Orthorhombic Sr2Dy2V4O11 from first principles

The starting structure is that of Ba2Nd2Fe4O11 (Cmmm), with Nd replaced by Dy, Fe replaced by V, and Ba replaced by Sr.

Method
VASP relaxed the atoms and the lattice in PBE+U, with PBE PAW potentials (O, V_pv, Sr_sv, Dy_3), a 520 eV cutoff, Gaussian smearing of 0.05 eV, U = 3.25 eV on V d and 3×3×6 k-points along the computed cell's own vectors. r2SCAN was run once at that geometry, with no U, from the same starting spins. The spins are collinear and spin–orbit coupling is left out, so no moment has an orbital part. An atom's moment is the part within a sphere round it, so the atoms' moments needn't add up to the cell's. In a test, such moments on V to Ni lay typically 0.2 to 0.4 μB from measured ordered moments. In a test, a search of spin orders like the one below ended with antiparallel spins for three in four known antiferromagnets, and with parallel ones for seven in eight ferromagnets.

Computing times, on virtual CPUs of a shared server
Method | k-points | Work | Runs | Total CPU time
PBE+U (VASP) | 3×3×6 | 1 cell of 19 atoms, relaxed | 19 | 7.3 h
r2SCAN (VASP) | 3×3×6 | 1 cell of 19 atoms, fixed geometry | 1 | 43 min
A total includes any relaxation, mostly from another method's geometry, and further runs for band edges, spin states, other properties or references, whose cells and meshes can differ.

A machine-learned potential finds that the relaxed structure, once disturbed, distorts and gains about 50 meV per atom or more. The 4f electrons of Dy are frozen in the core, as in Dy³⁺, so no computed moment includes theirs. By Hund's rules the free ion has 10 μB, from spin and orbit together, and a crystal's field can lower that. In a metal, r2SCAN tends to overstate moments. The PBE+U formation energy is against the pure elements, each relaxed by the same method but with no U on V. It includes the fitted corrections of Wang et al. (2021) that the Materials Project uses: −0.687 eV for each O and −1.700 eV for each V. In a test on known compounds, such values lay typically 0.05 eV per atom from measured enthalpies, and over 0.18 in one case of ten. It doesn't show whether the crystal is stable against other compounds.

Structure
The crystal is orthorhombic, Cmmm (No. 65), with a = 8.142 Å, b = 15.477 Å, c = 3.767 Å. These and the sites are of the conventional cell, and the computed one has 19 atoms.

Element | Site | Position | Spin moment in PBE+U, without the 4f electrons of Dy (μB) | Spin moment in r2SCAN, without the 4f electrons of Dy (μB)
O | 8p | 0.2491, 0.1056, 0 | 0.01 | 0.02
O | 4j | 0, 0.0827, 1/2 | −0.02 | −0.02
O | 4j | 0, 0.3751, 1/2 | 0.08 | 0.07
O | 4i | 0, 0.2434, 0 | −0.02 | −0.02
O | 2b | 0, 1/2, 0 | 0.03 | 0.00
V | 4i | 0, 0.1193, 0 | 1.96 | 1.85
V | 4i | 0, 0.3763, 0 | −1.64 | −1.58
Sr | 4f | 1/4, 1/4, 1/2 | 0.00 | 0.00
Dy | 4h | 0.2618, 0, 1/2 | 0.02 | 0.01

Results
Net spin moment of the 19-atom cell, without the 4f electrons of Dy: PBE+U gives 1.00 μB, r2SCAN gives 0.82 μB
Formation energy: PBE+U gives −2.949 eV/atom
Volume: PBE+U gives 12.49 Å³ per atom

In PBE+U the state given has antiparallel spins that don't cancel, and no gap or one of under 0.1 eV. Its spins started with sizes of 3 μB on V. The crystal was first relaxed from a start with parallel spins, and two other patterns of signs were then tried at that geometry. The lower lay 26 meV per atom of V below the first state, so it was relaxed in its turn and is the one given. The first had parallel spins, with a net moment of 8.00 μB for this cell. An order that wasn't tried may lie lower. The relaxation kept the symmetry of the atoms and their starting spins. Any distortions of under 0.02 Å were then averaged out.